Relaxed structures from a DFT study of As on Se's site in CdSe (P63mc)

They can include metastable forms and reference structures, such as a clean host or a free molecule. Learned potentials proposed many of the starting structures, and made any amorphous part.

A periodic cell (AsCd24Se23, charge +5), relaxed in DD-RSH-CAM:
48
Lattice="8.6326 0 -7.0431 -4.3163 7.476 -7.0431 4.3163 7.476 7.0431" pbc="T T T"
Cd 4.287 5.175 -10.475
Se 6.43 8.766 -8.214
Se 4.239 5.046 -7.883
Se 2.113 8.692 -7.926
Cd 4.27 9.99 -7.233
Cd 2.066 6.206 -7.03
Cd 6.248 6.431 -6.995
Cd 8.349 10.048 -6.918
As -2.421 8.881 -4.639
Se 4.396 10.127 -4.584
Se 4.179 2.614 -4.461
Se 6.487 13.799 -4.452
Se 2.061 6.358 -4.367
Se 6.301 6.41 -4.396
Se -2.103 6.497 -4.383
Se -0.2 9.791 -4.364
Se 8.585 10.155 -4.341
Cd 0.127 4.818 -3.575
Cd 10.566 8.643 -3.588
Cd 4.339 12.55 -3.569
Cd 4.225 5.072 -3.502
Cd 2.59 8.777 -3.469
Cd 6.45 8.898 -3.457
Cd 5.924 1.089 -3.394
Cd 8.463 5.52 -3.391
Cd -0.161 12.417 -3.443
Cd -0.147 7.677 -2.429
Se 4.261 4.998 -0.891
Se 8.568 5.023 -0.888
Se -0.127 5.21 -0.927
Se 1.929 8.736 -0.906
Se 10.594 8.717 -0.949
Se 4.255 12.482 -0.927
Se 6.324 8.713 -0.817
Se -0.101 12.473 -0.849
Cd -0.249 2.617 -0.705
Cd 4.192 10.023 -0.058
Cd 8.489 10.029 -0.092
Cd 2.086 13.573 -0.073
Se 1.982 1.368 -0.029
Cd 4.427 2.588 -0.029
Cd 2.175 6.23 -0.002
Cd 6.408 6.202 0.025
Cd 10.722 6.264 -0.026
Se 2.077 6.163 2.597
Se 4.113 9.919 2.622
Se 6.354 6.104 2.675
Cd 6.361 8.66 2.807

A periodic cell (AsCd24Se23, charge +4, net moment 1 μB), relaxed in DD-RSH-CAM:
48
Lattice="8.6326 0 -7.0431 -4.3163 7.476 -7.0431 4.3163 7.476 7.0431" pbc="T T T"
As 5.219 8.139 -12.336
Cd 1.627 8.548 -10.37
Se 4.277 4.997 -7.881
Se 2.065 8.753 -7.869
Se 6.37 8.669 -7.833
Cd 4.238 9.989 -7.053
Cd 6.407 6.163 -6.985
Cd 2.18 6.286 -6.982
Cd 8.529 9.912 -6.952
Cd -0.015 10.014 -6.928
Se -2.281 6.184 -4.624
Se 4.318 2.663 -4.465
Se 6.413 6.306 -4.371
Se 2.256 6.432 -4.375
Se 4.345 10.046 -4.431
Se 6.579 13.807 -4.413
Se 8.526 9.972 -4.341
Se 0.177 10.113 -4.34
Cd 10.642 8.67 -3.6
Cd 4.441 12.488 -3.577
Cd 0.183 5.234 -3.528
Cd 4.305 5.086 -3.413
Cd 6.376 8.772 -3.39
Cd 2.295 8.867 -3.357
Cd 8.563 12.394 -3.414
Cd 8.591 5.543 -3.298
Cd -1.7 8.883 -3.215
Cd -0.088 2.565 -1.14
Se -0.035 5.113 -0.929
Se 10.702 8.683 -0.943
Se -0.139 12.368 -0.864
Se 4.489 12.379 -0.923
Se 4.27 4.957 -0.813
Se 8.594 5.005 -0.798
Se 2.114 8.785 -0.755
Se 6.416 8.665 -0.732
Cd 2.191 13.275 -0.381
Se 1.997 1.109 -0.309
Cd 8.6 9.981 -0.087
Cd 2.159 6.27 -0.042
Cd 10.759 6.254 0.015
Cd 6.412 6.163 0.122
Cd 4.285 9.959 0.095
Se 2.15 6.203 2.593
Se 6.517 6.281 2.785
Cd 6.434 8.839 2.836
Se 4.196 10.14 2.839
Cd 4.296 5.114 3.582

A periodic cell (AsCd24Se23, charge +3), relaxed in DD-RSH-CAM:
48
Lattice="8.6326 0 -7.0431 -4.3163 7.476 -7.0431 4.3163 7.476 7.0431" pbc="T T T"
As 5.112 8.079 -12.347
Cd 1.656 8.523 -10.324
Se 4.273 5.024 -7.888
Se 6.433 8.705 -7.945
Se 2.095 8.787 -7.829
Cd 4.328 9.966 -7.054
Cd 6.413 6.228 -7.029
Cd 2.17 6.306 -6.966
Cd 8.55 9.931 -6.989
Cd -0.006 10.028 -6.842
Se -2.325 6.069 -4.659
Se 4.358 2.645 -4.452
Se 6.411 6.291 -4.389
Se 8.519 9.945 -4.363
Se 4.346 10.019 -4.425
Se 6.498 13.754 -4.367
Se 2.226 6.394 -4.347
Se 0.179 10.116 -4.267
Cd 10.681 8.71 -3.622
Cd 0.029 5.379 -3.493
Cd 4.372 12.454 -3.534
Cd 4.299 5.074 -3.41
Cd 2.285 8.838 -3.36
Cd 6.381 8.752 -3.389
Cd -2.017 9.08 -3.435
Cd 8.548 12.378 -3.44
Cd 8.6 5.566 -3.29
Cd -0.014 2.532 -1.118
Se 10.718 8.71 -0.961
Se -0.028 5.093 -0.888
Se -0.152 12.395 -0.874
Se 4.471 12.391 -0.893
Se 4.295 4.961 -0.806
Se 8.628 5.009 -0.791
Se 6.44 8.681 -0.728
Se 2.154 8.791 -0.743
Se 2.066 1.138 -0.272
Cd 2.168 13.31 -0.328
Cd 2.169 6.269 -0.051
Cd 8.624 10.008 -0.084
Cd 6.439 6.168 0.113
Cd 10.789 6.305 0.06
Cd 4.311 9.973 0.135
Se 2.156 6.229 2.59
Se 6.505 6.306 2.773
Cd 6.451 8.866 2.913
Se 4.229 10.192 2.87
Cd 4.301 5.117 3.575

A periodic cell (AsCd24Se23, charge +2, net moment 1 μB), relaxed in DD-RSH-CAM:
48
Lattice="8.6326 0 -7.0431 -4.3163 7.476 -7.0431 4.3163 7.476 7.0431" pbc="T T T"
Cd 4.3 5.03 -10.556
Cd 1.749 8.488 -10.413
Se 4.288 4.965 -7.935
Se 2.212 8.725 -7.91
Se 6.5 8.735 -7.837
Cd 2.15 6.215 -7.062
Cd 6.433 6.218 -7.096
Cd -2.191 6.276 -7.079
Cd 6.5 13.68 -7.092
Cd 0.038 9.935 -7.012
Cd 4.356 9.943 -6.97
As 9.445 3.091 -4.626
Se 4.294 2.526 -4.415
Se 2.188 6.221 -4.432
Se -2.256 6.35 -4.441
Se 6.333 6.314 -4.443
Se 0.21 9.829 -4.393
Se 8.623 9.997 -4.383
Se 6.447 13.68 -4.447
Se 4.33 10 -4.347
Cd -0.057 5.094 -3.746
Cd 2.131 1.313 -3.461
Cd 4.269 4.98 -3.459
Cd 6.471 8.782 -3.47
Cd 0.088 12.251 -3.467
Cd 4.248 12.488 -3.523
Cd 2.305 8.622 -3.397
Cd -1.953 8.745 -3.385
Cd 10.833 9.293 -3.305
Cd 8.233 5.228 -3.178
Se -0.132 5.03 -1.108
Se 6.479 8.707 -0.852
Se -0.001 12.427 -0.867
Se 4.282 12.494 -0.879
Se 2.157 1.305 -0.84
Se 4.317 4.947 -0.835
Se 2.182 8.626 -0.764
Se 10.824 8.736 -0.792
Se 8.555 5.008 -0.675
Cd 2.046 6.082 -0.177
Cd 0.001 2.643 -0.089
Cd 4.321 9.988 -0.073
Cd 0.053 9.947 0.016
Cd 8.613 9.97 -0.015
Cd 6.362 6.28 0.134
Se 1.931 5.176 2.423
Se 4.355 10.02 2.578
Se 6.373 6.287 2.746

A periodic cell (AsCd24Se23, charge +1), relaxed in DD-RSH-CAM:
48
Lattice="8.6326 0 -7.0431 -4.3163 7.476 -7.0431 4.3163 7.476 7.0431" pbc="T T T"
Cd 4.309 5.049 -10.585
Cd 1.976 8.667 -10.466
Se 4.312 4.964 -7.955
Se 2.251 8.738 -7.911
Se 6.5 8.713 -7.902
Cd 2.165 6.217 -7.098
Cd 6.472 6.209 -7.081
Cd 6.506 13.665 -7.12
Cd 0.052 9.923 -7.01
Cd 4.4 9.949 -6.946
As 9.208 3.085 -4.487
Se 2.154 6.244 -4.462
Se -2.233 6.35 -4.462
Se 4.349 2.547 -4.435
Se 6.316 6.359 -4.429
Se 0.238 9.822 -4.395
Se 8.656 10.011 -4.41
Se 6.473 13.77 -4.449
Se 4.352 10.03 -4.311
Cd -0.062 5.089 -3.715
Cd 4.255 12.553 -3.558
Cd 2.191 1.323 -3.487
Cd 4.238 5.017 -3.498
Cd -2.025 8.823 -3.51
Cd 6.512 8.805 -3.461
Cd -0.048 12.265 -3.548
Cd 2.329 8.627 -3.369
Cd 10.858 9.23 -3.339
Cd 7.954 4.902 -3.101
Se -0.105 4.988 -1.084
Se 2.188 1.293 -0.879
Se 4.317 4.937 -0.863
Se 0.003 12.4 -0.903
Se 4.29 12.495 -0.904
Se 6.491 8.721 -0.839
Se 10.877 8.728 -0.816
Se 2.2 8.56 -0.737
Se 8.526 5.019 -0.603
Cd 4.311 9.994 -0.084
Cd 2.118 13.747 -0.061
Cd 0.065 2.614 0.027
Cd 2.051 6.002 -0.022
Cd 0.05 9.909 -0.029
Cd 8.662 9.96 -0.042
Cd 6.33 6.29 0.156
Se 1.802 5.244 2.538
Se 4.384 10.022 2.57
Se 6.327 6.29 2.766

A periodic cell (AsCd24Se23, net moment 1 μB), relaxed in DD-RSH-CAM:
48
Lattice="8.6326 0 -7.0431 -4.3163 7.476 -7.0431 4.3163 7.476 7.0431" pbc="T T T"
Cd 4.365 5.005 -10.56
Se 4.333 4.983 -7.916
Se 2.185 8.732 -7.936
Se 6.501 8.696 -7.896
Cd 2.173 6.226 -7.058
Cd 0.002 9.962 -7.05
Cd 8.566 2.404 -7.015
Cd -2.142 6.228 -7.038
Cd 6.507 6.206 -7.033
Cd 4.353 9.959 -7.037
Cd 6.492 13.7 -7.044
Se 4.301 2.521 -4.421
As 8.721 2.512 -4.405
Se -2.107 6.22 -4.396
Se 2.164 6.236 -4.409
Se 6.482 6.262 -4.39
Se 0.037 9.965 -4.403
Se 4.329 9.985 -4.391
Se 8.648 9.993 -4.401
Se 6.52 13.749 -4.393
Cd 6.43 1.289 -3.534
Cd 0.025 4.957 -3.513
Cd 4.33 5.015 -3.533
Cd -2.138 8.726 -3.513
Cd 2.183 8.717 -3.505
Cd 6.494 8.746 -3.525
Cd 0.008 12.453 -3.524
Cd 4.339 12.479 -3.53
Cd 8.582 4.952 -3.447
Se 2.159 1.242 -0.876
Se 0.006 4.92 -0.867
Se 4.313 4.976 -0.884
Se 2.161 8.698 -0.863
Se 6.47 8.715 -0.881
Se 10.752 8.685 -0.937
Se 0.015 12.456 -0.877
Se 4.329 12.458 -0.887
Se 8.63 4.99 -0.81
Cd 2.142 6.195 0.003
Cd 6.455 6.229 0.005
Cd 0.008 9.967 0
Cd 4.317 9.963 -0.017
Cd 8.63 9.958 -0.029
Se 6.485 6.23 2.649
Se 4.333 9.95 2.628
Se 2.132 6.175 2.65
Cd 2.161 8.696 3.467
Cd 6.478 8.712 3.531

A periodic cell (AsCd24Se23, charge -1), relaxed in DD-RSH-CAM:
48
Lattice="8.6326 0 -7.0431 -4.3163 7.476 -7.0431 4.3163 7.476 7.0431" pbc="T T T"
Cd 4.323 5.007 -10.569
Cd 6.401 8.758 -10.571
Se 4.323 4.981 -7.916
Se 2.127 8.712 -7.918
Se 6.48 8.703 -7.898
Cd 4.296 9.953 -7.071
Cd -2.167 6.245 -7.042
Cd 2.158 6.23 -7.045
Cd 6.49 6.218 -7.013
Cd -0.022 9.948 -7.017
Cd 8.623 9.968 -7.042
Cd 6.467 13.714 -7.016
Cd 8.628 2.499 -6.947
Se 4.309 2.477 -4.399
As 8.649 2.492 -4.395
Se -2.142 6.232 -4.4
Se 2.179 6.226 -4.398
Se 6.495 6.232 -4.37
Se 0.009 9.949 -4.375
Se 4.319 9.961 -4.408
Se 8.636 9.984 -4.395
Se 6.459 13.703 -4.373
Cd 6.562 1.298 -3.557
Cd 8.653 4.892 -3.527
Cd 0.008 4.992 -3.537
Cd 4.338 4.968 -3.527
Cd 2.17 8.722 -3.522
Cd 6.477 8.725 -3.529
Cd 4.311 12.449 -3.525
Se 2.142 1.247 -0.898
Se -0.004 4.978 -0.906
Se 4.308 4.97 -0.871
Se 8.634 4.99 -0.856
Se 2.153 8.712 -0.872
Se 6.471 8.717 -0.877
Se 10.796 8.717 -0.893
Se -0.007 12.463 -0.877
Se 4.309 12.455 -0.875
Cd 2.14 6.212 0.011
Cd 6.47 6.218 0.002
Cd 4.311 9.962 -0.001
Cd 8.644 9.956 0.002
Se 2.154 6.249 2.649
Se 6.464 6.221 2.649
Se 4.319 9.971 2.638
Cd 4.297 4.973 3.51
Cd 2.16 8.729 3.519
Cd 6.477 8.719 3.515

A periodic cell (AsCd24Se23, net moment 1 μB), relaxed in DD-RSH-CAM:
48
Lattice="8.6326 0 -7.0431 -4.3163 7.476 -7.0431 4.3163 7.476 7.0431" pbc="T T T"
Cd 4.36 4.991 -10.559
Cd 2.109 8.715 -10.509
Cd 6.424 8.669 -10.527
Se 4.324 4.982 -7.915
Se 2.165 8.733 -7.884
Se 6.491 8.693 -7.877
Cd -2.156 6.239 -7.057
Cd 8.579 2.45 -7.018
Cd 2.166 6.218 -7.042
Cd 6.493 6.202 -7.018
Cd -0.025 9.964 -7.026
Cd 4.349 9.971 -7.032
Se 4.337 2.513 -4.415
As 8.692 2.514 -4.419
Se -2.116 6.196 -4.413
Se 2.166 6.235 -4.398
Se 6.462 6.269 -4.379
Se -0.037 9.952 -4.381
Se 4.302 9.988 -4.385
Se 8.634 9.983 -4.4
Se 6.516 13.735 -4.399
Cd 2.171 1.246 -3.527
Cd 0.025 4.958 -3.524
Cd 4.326 5.006 -3.512
Cd 8.563 4.951 -3.471
Cd 2.142 8.726 -3.515
Cd 6.472 8.753 -3.52
Cd 4.333 12.48 -3.529
Se 2.149 1.25 -0.892
Se -0.006 4.951 -0.887
Se 4.306 4.976 -0.867
Se 2.156 8.706 -0.869
Se 6.467 8.719 -0.875
Se 10.765 8.701 -0.933
Se 0.004 12.457 -0.881
Se 4.322 12.466 -0.885
Se 8.625 4.995 -0.824
Cd 2.132 6.207 0.001
Cd 6.454 6.231 0.008
Cd 10.8 6.236 -0.012
Cd 0.006 9.969 -0.001
Cd 4.312 9.97 -0.018
Cd 8.634 9.957 -0.031
Se 2.119 6.182 2.649
Se 4.329 9.947 2.625
Se 6.475 6.231 2.653
Cd 4.309 4.978 3.514
Cd 2.154 8.697 3.469

A periodic cell (AsCd24Se23, atomic moments summing to 0.6 μB), relaxed in r2SCAN+rVV10:
48
Lattice="8.6326 0 -7.0431 -4.3163 7.476 -7.0431 4.3163 7.476 7.0431" pbc="T T T"
Cd 4.332 4.988 -10.569
Cd 6.39 8.67 -10.555
Cd 2.198 8.748 -10.48
Se 4.309 4.966 -7.922
Se 2.135 8.721 -7.859
Se 6.47 8.706 -7.898
Cd 8.623 2.513 -6.987
Cd 2.154 6.2 -7.044
Cd 6.467 6.212 -7.036
Cd -2.187 6.251 -7.049
Cd 4.318 9.974 -7.046
Cd 8.625 9.969 -7.04
Se 4.369 2.483 -4.409
As 8.662 2.518 -4.415
Se -2.135 6.195 -4.412
Se 2.174 6.219 -4.401
Se 6.447 6.274 -4.39
Se -0.048 9.942 -4.379
Se 4.293 10.004 -4.393
Se 8.635 9.974 -4.396
Se 6.501 13.752 -4.388
Cd 0.016 4.956 -3.553
Cd 8.554 4.937 -3.521
Cd 4.333 4.973 -3.516
Cd 2.148 8.71 -3.526
Cd 6.461 8.751 -3.528
Cd 4.327 12.484 -3.513
Se 2.129 1.248 -0.914
Se -0.021 4.984 -0.917
Se 4.293 4.97 -0.869
Se 8.626 4.997 -0.859
Se 2.143 8.71 -0.879
Se 6.461 8.712 -0.879
Se 10.8 8.723 -0.899
Se -0.017 12.457 -0.883
Se 4.294 12.464 -0.875
Cd 4.26 2.479 0.017
Cd 2.122 6.214 -0.004
Cd 6.457 6.211 -0.012
Cd 10.785 6.241 0.001
Cd 8.631 9.942 -0.021
Cd 4.303 9.963 -0.02
Se 2.121 6.192 2.649
Se 6.47 6.22 2.637
Se 4.33 9.932 2.623
Cd 4.308 4.973 3.51
Cd 2.155 8.696 3.506
Cd 6.494 8.71 3.503
